Relaxed structures: Pt3GaO8

In Pt3GaO8, one Ga atom in 4 was replaced by Si, Ge or Hg. All runs used one cell of 48 atoms, in which the atoms and the lattice relaxed.

Pt3GaO8 (R-3m), relaxed in r2SCAN+D3(BJ):
{"group": "R-3m", "cell": {"a": 6.151, "c": 12.843}, "sites": [["Ga", "3b", 0, 0, 0.5], ["O", "6c", 0, 0, 0.2411], ["O", "18h", 0.001, 0.5005, 0.7607], ["Pt", "9d", 0, 0.5, 0.5]]}

Pt3GaO8 (R-3m), relaxed in rVV10:
{"group": "R-3m", "cell": {"a": 6.299, "c": 12.688}, "sites": [["Ga", "3b", 0, 0, 0.5], ["O", "6c", 0, 0, 0.2432], ["O", "18h", 0.0022, 0.5011, 0.7594], ["Pt", "9d", 0, 0.5, 0.5]]}

Pt3GaO8 (R-3m), relaxed in r2SCAN+rVV10:
{"group": "R-3m", "cell": {"a": 6.152, "c": 12.691}, "sites": [["Ga", "3b", 0, 0, 0.5], ["O", "6c", 0, 0, 0.2421], ["O", "18h", 0.0011, 0.5006, 0.7599], ["Pt", "9d", 0, 0.5, 0.5]]}

Pt3GaO8 (R-3m), relaxed in HSE06+D3(BJ):
{"group": "R-3m", "cell": {"a": 6.092, "c": 12.841}, "sites": [["Ga", "3a", 0, 0, 0], ["O", "6c", 0, 0, 0.2597], ["O", "18h", 0.0028, 0.5014, 0.261], ["Pt", "9e", 0, 0.5, 0]]}

Si substituting for Ga in Pt3GaO8 (R-3m), 1 in 4, relaxed in r2SCAN+D3(BJ):
{"group": "R-3m", "cell": {"a": 12.212, "c": 12.929}, "sites": [["Ga", "9d", 0, 0.5, 0.5], ["O", "6c", 0, 0, 0.2394], ["O", "18h", 0.0025, 0.5013, 0.2416], ["O", "18h", 0.0745, 0.1491, 0.4281], ["O", "18h", 0.0832, 0.1663, 0.9066], ["O", "36i", 0.0015, 0.2528, 0.2387], ["Pt", "18g", 0, 0.246, 0.5], ["Pt", "18h", 0.0839, 0.1678, 0.1656], ["Si", "3b", 0, 0, 0.5]]}

Si substituting for Ga in Pt3GaO8 (R-3m), 1 in 4, relaxed in rVV10:
{"group": "R-3m", "cell": {"a": 12.491, "c": 12.834}, "sites": [["Ga", "9d", 0, 0.5, 0.5], ["O", "6c", 0, 0, 0.2411], ["O", "18h", 0.0029, 0.5015, 0.2434], ["O", "18h", 0.0744, 0.1488, 0.4267], ["O", "18h", 0.083, 0.166, 0.9078], ["O", "36i", 0.0022, 0.2532, 0.2401], ["Pt", "18g", 0, 0.2458, 0.5], ["Pt", "18h", 0.084, 0.168, 0.1656], ["Si", "3b", 0, 0, 0.5]]}

Si substituting for Ga in Pt3GaO8 (R-3m), 1 in 4, relaxed in r2SCAN+rVV10:
{"group": "R-3m", "cell": {"a": 12.21, "c": 12.8}, "sites": [["Ga", "9d", 0, 0.5, 0.5], ["O", "6c", 0, 0, 0.2397], ["O", "18h", 0.0028, 0.5014, 0.2426], ["O", "18h", 0.0745, 0.149, 0.4272], ["O", "18h", 0.0832, 0.1663, 0.9077], ["O", "36i", 0.0016, 0.2526, 0.2393], ["Pt", "18g", 0, 0.2458, 0.5], ["Pt", "18h", 0.0839, 0.1678, 0.1651], ["Si", "3b", 0, 0, 0.5]]}

Si substituting for Ga in Pt3GaO8 (R-3m), 1 in 4, relaxed in HSE06+D3(BJ):
{"group": "R-3m", "cell": {"a": 12.111, "c": 12.852}, "sites": [["Ga", "9d", 0, 0.5, 0.5], ["O", "6c", 0, 0, 0.2373], ["O", "18h", 0.0023, 0.5012, 0.2416], ["O", "18h", 0.0751, 0.1503, 0.4286], ["O", "18h", 0.0825, 0.165, 0.9068], ["O", "36i", 0.0021, 0.2525, 0.2382], ["Pt", "18g", 0, 0.2462, 0.5], ["Pt", "18h", 0.0839, 0.1677, 0.1646], ["Si", "3b", 0, 0, 0.5]]}

Ge substituting for Ga in Pt3GaO8 (R-3m), 1 in 4, relaxed in r2SCAN+D3(BJ):
{"group": "R-3m", "cell": {"a": 12.274, "c": 12.892}, "sites": [["Ga", "9d", 0, 0.5, 0.5], ["Ge", "3b", 0, 0, 0.5], ["O", "6c", 0, 0, 0.2404], ["O", "18h", 0.0008, 0.5004, 0.2409], ["O", "18h", 0.0798, 0.1597, 0.4267], ["O", "18h", 0.0829, 0.1658, 0.906], ["O", "36i", 0.0006, 0.2512, 0.239], ["Pt", "18g", 0, 0.2487, 0.5], ["Pt", "18h", 0.0835, 0.167, 0.1663]]}

Ge substituting for Ga in Pt3GaO8 (R-3m), 1 in 4, relaxed in rVV10:
{"group": "R-3m", "cell": {"a": 12.563, "c": 12.773}, "sites": [["Ga", "9d", 0, 0.5, 0.5], ["Ge", "3b", 0, 0, 0.5], ["O", "6c", 0, 0, 0.2422], ["O", "18h", 0.001, 0.5005, 0.2428], ["O", "18h", 0.0806, 0.1613, 0.4251], ["O", "18h", 0.0827, 0.1654, 0.9074], ["O", "36i", 0.0012, 0.2514, 0.2404], ["Pt", "18g", 0, 0.2488, 0.5], ["Pt", "18h", 0.0835, 0.1671, 0.1662]]}

Ge substituting for Ga in Pt3GaO8 (R-3m), 1 in 4, relaxed in r2SCAN+rVV10:
{"group": "R-3m", "cell": {"a": 12.27, "c": 12.762}, "sites": [["Ga", "9d", 0, 0.5, 0.5], ["Ge", "3b", 0, 0, 0.5], ["O", "6c", 0, 0, 0.2412], ["O", "18h", 0.001, 0.5005, 0.2417], ["O", "18h", 0.0798, 0.1596, 0.4259], ["O", "18h", 0.0829, 0.1657, 0.9069], ["O", "36i", 0.0006, 0.2511, 0.2397], ["Pt", "18g", 0, 0.2486, 0.5], ["Pt", "18h", 0.0835, 0.167, 0.1661]]}

Ge substituting for Ga in Pt3GaO8 (R-3m), 1 in 4, relaxed in HSE06+D3(BJ):
{"group": "R-3m", "cell": {"a": 12.169, "c": 12.832}, "sites": [["Ga", "9d", 0, 0.5, 0.5], ["Ge", "3b", 0, 0, 0.5], ["O", "6c", 0, 0, 0.2376], ["O", "18h", 0.0008, 0.5004, 0.2409], ["O", "18h", 0.0801, 0.1601, 0.4273], ["O", "18h", 0.0822, 0.1644, 0.9065], ["O", "36i", 0.0012, 0.2507, 0.2383], ["Pt", "18g", 0, 0.2487, 0.5], ["Pt", "18h", 0.0835, 0.167, 0.1649]]}

Hg substituting for Ga in Pt3GaO8 (R-3m), 1 in 4, relaxed in r2SCAN+D3(BJ):
{"group": "R-3m", "cell": {"a": 12.421, "c": 12.723}, "sites": [["Ga", "9d", 0, 0.5, 0.5], ["Hg", "3b", 0, 0, 0.5], ["O", "6c", 0, 0, 0.2414], ["O", "18h", 0.0026, 0.5013, 0.7587], ["O", "18h", 0.083, 0.166, 0.9056], ["O", "18h", 0.0902, 0.1805, 0.4249], ["O", "36i", 0.0004, 0.2488, 0.7606], ["Pt", "18g", 0, 0.2547, 0.5], ["Pt", "18h", 0.0826, 0.1653, 0.1664]]}

Hg substituting for Ga in Pt3GaO8 (R-3m), 1 in 4, relaxed in rVV10:
{"group": "R-3m", "cell": {"a": 12.712, "c": 12.63}, "sites": [["Ga", "9d", 0, 0.5, 0.5], ["Hg", "3b", 0, 0, 0.5], ["O", "6c", 0, 0, 0.2426], ["O", "18h", 0.0028, 0.5014, 0.7564], ["O", "18h", 0.0828, 0.1655, 0.9075], ["O", "18h", 0.0915, 0.1831, 0.4235], ["O", "36i", 0.0004, 0.2483, 0.2405], ["Pt", "18g", 0, 0.2548, 0.5], ["Pt", "18h", 0.0826, 0.1652, 0.1659]]}

Hg substituting for Ga in Pt3GaO8 (R-3m), 1 in 4, relaxed in r2SCAN+rVV10:
{"group": "R-3m", "cell": {"a": 12.416, "c": 12.598}, "sites": [["Ga", "9d", 0, 0.5, 0.5], ["Hg", "3b", 0, 0, 0.5], ["O", "6c", 0, 0, 0.2423], ["O", "18h", 0.0027, 0.5013, 0.7577], ["O", "18h", 0.0829, 0.1658, 0.9065], ["O", "18h", 0.0905, 0.1811, 0.424], ["O", "36i", 0.0003, 0.2487, 0.7597], ["Pt", "18g", 0, 0.2547, 0.5], ["Pt", "18h", 0.0826, 0.1652, 0.1664]]}

Hg substituting for Ga in Pt3GaO8 (R-3m), 1 in 4, relaxed in HSE06+D3(BJ):
{"group": "R-3m", "cell": {"a": 12.292, "c": 12.698}, "sites": [["Ga", "9d", 0, 0.5, 0.5], ["Hg", "3b", 0, 0, 0.5], ["O", "6c", 0, 0, 0.2414], ["O", "18h", 0.002, 0.501, 0.7597], ["O", "18h", 0.0823, 0.1647, 0.9049], ["O", "18h", 0.0867, 0.1735, 0.4255], ["O", "36i", 0.0001, 0.25, 0.2395], ["Pt", "18g", 0, 0.2541, 0.5], ["Pt", "18h", 0.0827, 0.1654, 0.1668]]}
